Relaxed structures: HfAl2

In HfAl2, one Hf atom in 12 was replaced by Sc, Ti or Zr. All runs used one cell of 36 atoms, in which the atoms and the lattice relaxed.

Sc substituting for Hf in HfAl2 (P63/mmc), 1 in 12, relaxed in r2SCAN (VASP):
{"group": "P31m", "cell": {"a": 9.052, "c": 8.669}, "sites": [["Al", "3c", 0, 0.4958, 0.2499], ["Al", "3c", 0, 0.6657, 0.5001], ["Al", "3c", 0, 0.6668, 0.9999], ["Al", "3c", 0, 0.8371, 0.7508], ["Al", "6d", 0.1631, 0.334, 0.2491], ["Al", "6d", 0.1703, 0.6662, 0.7504], ["Hf", "1a", 0, 0, 0.0633], ["Hf", "2b", "1/3", "2/3", 0.0651], ["Hf", "2b", "1/3", "2/3", 0.4355], ["Hf", "3c", 0, 0.3332, 0.9351], ["Hf", "3c", 0, 0.3358, 0.5656], ["Sc", "1a", 0, 0, 0.4346]]}

Ti substituting for Hf in HfAl2 (P63/mmc), 1 in 12, relaxed in r2SCAN (VASP):
{"group": "P31m", "cell": {"a": 9.03, "c": 8.63}, "sites": [["Al", "3c", 0, 0.4957, 0.25], ["Al", "3c", 0, 0.6668, 0.0003], ["Al", "3c", 0, 0.6675, 0.4998], ["Al", "3c", 0, 0.8376, 0.7494], ["Al", "6d", 0.1623, 0.3325, 0.2508], ["Al", "6d", 0.1706, 0.6665, 0.7496], ["Hf", "1a", 0, 0, 0.0668], ["Hf", "2b", "1/3", "2/3", 0.064], ["Hf", "2b", "1/3", "2/3", 0.4354], ["Hf", "3c", 0, 0.3309, 0.5636], ["Hf", "3c", 0, 0.333, 0.9356], ["Ti", "1a", 0, 0, 0.4359]]}

Ti substituting for Hf in HfAl2 (P63/mmc), 1 in 12, relaxed in PBEsol (VASP):
{"group": "P31m", "cell": {"a": 9.008, "c": 8.618}, "sites": [["Al", "3c", 0, 0.1623, 0.2507], ["Al", "3c", 0, 0.3323, 0.5002], ["Al", "3c", 0, 0.3332, 0.9997], ["Al", "3c", 0, 0.5043, 0.7499], ["Al", "6d", 0.1622, 0.8298, 0.7491], ["Al", "6d", 0.1706, 0.5041, 0.2504], ["Hf", "1a", 0, 0, 0.9332], ["Hf", "2b", "1/3", "2/3", 0.5647], ["Hf", "2b", "1/3", "2/3", 0.936], ["Hf", "3c", 0, 0.667, 0.0645], ["Hf", "3c", 0, 0.6689, 0.4363], ["Ti", "1a", 0, 0, 0.5643]]}

Zr substituting for Hf in HfAl2 (P63/mmc), 1 in 12, relaxed in r2SCAN (VASP):
{"group": "P31m", "cell": {"a": 9.052, "c": 8.659}, "sites": [["Al", "3c", 0, 0.1627, 0.2495], ["Al", "3c", 0, 0.3333, 0.0001], ["Al", "3c", 0, 0.3337, 0.4999], ["Al", "3c", 0, 0.504, 0.75], ["Al", "6d", 0.1629, 0.829, 0.7504], ["Al", "6d", 0.1708, 0.504, 0.2499], ["Hf", "1a", 0, 0, 0.9367], ["Hf", "2b", "1/3", "2/3", 0.5643], ["Hf", "2b", "1/3", "2/3", 0.9356], ["Hf", "3c", 0, 0.6657, 0.4353], ["Hf", "3c", 0, 0.6665, 0.0644], ["Zr", "1a", 0, 0, 0.5646]]}
